Crystal record: InCuAu2Sn2 (Immm)

The starting structure is that of CuAuSn (I4/mmm), with 1/2 of the Cu replaced by In in one ordered arrangement.

PBEsol: plane-wave DFT, gave the structure
PET-OMat-S: machine-learned potential, relaxed for itself
r2SCAN: meta-GGA DFT, relaxed for itself

Computing times, on virtual CPUs of a shared Intel Xeon (Granite Rapids) server
Method | k-points | One run
PBEsol | 10×10×10 | 2.6 min on 1 CPU
r2SCAN | 10×10×10 | 2.7 min on 1 CPU
PET-OMat-S | n/a | under 1 s on 1 CPU
One run is the wall time to compute the 6-atom cell from scratch, at fixed geometry with those k-points, plus any analysis of its bands, orbitals and charges, which differs between methods.

A machine-learned potential finds that this structure, once disturbed, distorts and gains at least 12 meV per atom. The density of states is a broadened average over interpolated bands, and can be 20% or more from the value at the Fermi level itself.

The crystal is orthorhombic (Immm). Its primitive cell in POSCAR format:
InCuAu2Sn2
1.0
0 0 -4.3188
0 -3.3918 0
-8.1202 1.6959 2.1594
Cu In Sn Au
1 1 2 2
Direct
0 0.5 0
0.5 0 0
0.3128 0.3128 0.6256
0.6872 0.6872 0.3744
0.1278 0.1278 0.2557
0.8722 0.8722 0.7443

Property | PBEsol | PET-OMat-S | r2SCAN
Formation energy (eV/atom) | −0.097 | −0.095 | −0.019
Volume per atom (Å³) | 19.82 | 20.96 | 20.46
Bulk modulus (GPa) | 92 | 74 | n/a
Density of states at E_F (states/eV per atom) | 0.37 | n/a | 0.37
Shear modulus (GPa) | 19 | 11 | n/a
Highest phonon at Γ (cm⁻¹) | 167 | 143 | n/a

It has no band gap in PBEsol.

At 0 K, PBEsol finds no imaginary vibration at the zone centre, though PET-OMat-S finds it unstable, with imaginary vibration in a supercell of 48 atoms (down to 35i cm⁻¹).